Computed properties of MgZn4CdO6 (P3m1)

This crystal was derived from MgZn5O6 (P3m1; itself made from ZnO by substitution) by replacing 20% of the Zn by Cd in an ordered pattern.

We optimised the atoms and lattice with plane-wave PBE in our DFT code, keeping the symmetry. We then ran the hybrid HSE06@PBE (GPAW) on the result. For comparison we relaxed it with the machine-learned potential MACE-MPA-0.

Computing times, on virtual CPUs of a shared Intel Xeon (Granite Rapids) server
Method | k-points | One run
PBE (our DFT code) | 9×9×2 | 82 s on 1 CPU
r2SCAN (our DFT code) | 9×9×2 | 48 s on 1 CPU
HSE06@PBE (GPAW) | 5×5×1 | not given
MACE-MPA-0 | n/a | under 1 s on 1 CPU
One run is the wall time to compute the 12-atom cell from scratch, at fixed geometry with those k-points, plus any analysis of its bands, orbitals and charges, which differs between methods.

data_MgZn4CdO6
_symmetry_space_group_name_H-M 'P3m1'
_symmetry_Int_Tables_number 156
_cell_length_a 3.329
_cell_length_b 3.329
_cell_length_c 16.24
_cell_angle_alpha 90
_cell_angle_beta 90
_cell_angle_gamma 120
loop_
_atom_site_label
_atom_site_fract_x
_atom_site_fract_y
_atom_site_fract_z
O1 0.3333 0.6667 0.691
O2 0 0 0.8898
O3 0.3333 0.6667 0.3726
O4 0 0 0.5304
O5 0.3333 0.6667 0.0495
O6 0 0 0.2105
Mg1 0.3333 0.6667 0.4954
Cd1 0.3333 0.6667 0.8292
Zn1 0 0 0.0117
Zn2 0 0 0.6531
Zn3 0.3333 0.6667 0.1726
Zn4 0 0 0.3336

Method | Band gap (eV) | Formation energy (eV/atom) | Volume per atom (Å³) | Bulk modulus (GPa)
PBE | 0.43 | −1.528 | 12.99 | n/a
HSE06@PBE | 1.89 | n/a | n/a | n/a
MACE-MPA-0 | n/a | −1.679 | 13.06 | 116

In PBE the gap is direct; the valence edge is mainly O p; the conduction edge is mainly Zn s and O s.

At 0 K, MACE-MPA-0 finds no imaginary vibration in a supercell of 48 atoms. Its PBE energy of mixing from MgZn5O6 and MgCd5O6 in the P3m1 structure is +18 meV/atom.